Relaxed structures: WSSe

The amount of Bi in WSSe was varied, by putting it in place of one Se atom in cells of 24 and 12 atoms. In each cell the atoms and the lattice relaxed.

WSSe (P-6m2), relaxed in LDA (GPAW):
{"group": "P-6m2", "cell": {"a": 3.184, "c": 12.479}, "sites": [["S", "2g", 0, 0, 0.3766], ["Se", "2i", "2/3", "1/3", 0.1355], ["W", "1a", 0, 0, 0], ["W", "1f", "2/3", "1/3", 0.5]]}

WSSe (P-6m2), relaxed in HSE06+D3(BJ) (VASP):
{"group": "P-6m2", "cell": {"a": 3.174, "c": 12.202}, "sites": [["S", "2g", 0, 0, 0.3739], ["Se", "2i", "2/3", "1/3", 0.1384], ["W", "1a", 0, 0, 0], ["W", "1f", "2/3", "1/3", 0.5]]}

Bi substituting for Se in WSSe (P-6m2), 12.5% Bi, spin-polarized, relaxed in r2SCAN+D3(BJ) (VASP):
{"group": "P3m1", "cell": {"a": 6.464, "c": 13.044}, "sites": [["Bi", "1a", 0, 0, 0.3273], ["S", "1c", "2/3", "1/3", 0.1021], ["S", "1c", "2/3", "1/3", 0.8653], ["S", "3d", 0.1665, 0.333, 0.8654], ["S", "3d", 0.1674, 0.3348, 0.1015], ["Se", "1a", 0, 0, 0.6257], ["Se", "3d", 0.0007, 0.5003, 0.6241], ["Se", "3d", 0.5006, 0.0012, 0.3654], ["W", "1a", 0, 0, 0.9839], ["W", "1c", "2/3", "1/3", 0.4944], ["W", "3d", 0.1639, 0.3279, 0.4956], ["W", "3d", 0.5002, 0.0003, 0.9834]]}

Bi substituting for Se in WSSe (P-6m2), 12.5% Bi, spin-polarized, relaxed in rev-vdW-DF2 (VASP):
{"group": "P3m1", "cell": {"a": 6.469, "c": 13.071}, "sites": [["Bi", "1a", 0, 0, 0.326], ["S", "1c", "2/3", "1/3", 0.1029], ["S", "1c", "2/3", "1/3", 0.8641], ["S", "3d", 0.1665, 0.333, 0.8643], ["S", "3d", 0.1674, 0.3348, 0.1022], ["Se", "1a", 0, 0, 0.6276], ["Se", "3d", 0.0008, 0.5004, 0.6257], ["Se", "3d", 0.5005, 0.0011, 0.3642], ["W", "1a", 0, 0, 0.9837], ["W", "1c", "2/3", "1/3", 0.4945], ["W", "3d", 0.1637, 0.3274, 0.4958], ["W", "3d", 0.5002, 0.0003, 0.9832]]}

Bi substituting for Se in WSSe (P-6m2), 25% Bi, relaxed in r2SCAN+D3(BJ) (VASP):
12
Lattice="3.2305 0 0 -1.6153 2.7977 0 0 0 26.268" pbc="T T T"
S 0 1.865 1.133
Bi 0 0 4.464
W 0 1.865 6.756
Se 0 0 8.411
S 0 1.865 11.582
W 0 0 13.123
S 0 1.865 14.664
Se 0 0 17.804
W 0 1.865 19.495
Se 0 0 21.186
S 0 1.865 24.324
W 0 0 25.862

Bi substituting for Se in WSSe (P-6m2), 25% Bi, relaxed in rev-vdW-DF2 (VASP):
12
Lattice="3.2345 0 0 -1.6172 2.8011 0 0 0 26.3034" pbc="T T T"
S 0 1.867 1.146
Bi 0 0 4.454
W 0 1.867 6.762
Se 0 0 8.442
S 0 1.867 11.588
W 0 0 13.144
S 0 1.867 14.7
Se 0 0 17.807
W 0 1.867 19.52
Se 0 0 21.233
S 0 1.867 24.34
W 0 0 25.894

Bi substituting for Se in WSSe (P-6m2), 25% Bi, relaxed in LDA (GPAW):
12
Lattice="3.1842 0 0 -1.5921 2.7576 0 0 0 25.7561" pbc="T T T"
S 0 1.838 1.135
Bi 0 0 4.345
W 0 1.838 6.618
Se 0 0 8.274
S 0 1.838 11.337
W 0 0 12.877
S 0 1.838 14.416
Se 0 0 17.425
W 0 1.838 19.116
Se 0 0 20.806
S 0 1.838 23.814
W 0 0 25.352

Bi substituting for Se in WSSe (P-6m2), 25% Bi, relaxed in HSE06+D3(BJ) (VASP):
12
Lattice="3.1707 0 0 -1.5854 2.7459 0 0 0 25.1559" pbc="T T T"
S 0 1.831 1.161
Bi 0 0 4.189
W 0 1.831 6.465
Se 0 0 8.127
S 0 1.831 11.023
W 0 0 12.565
S 0 1.831 14.105
Se 0 0 16.981
W 0 1.831 18.672
Se 0 0 20.362
S 0 1.831 23.234
W 0 0 24.774
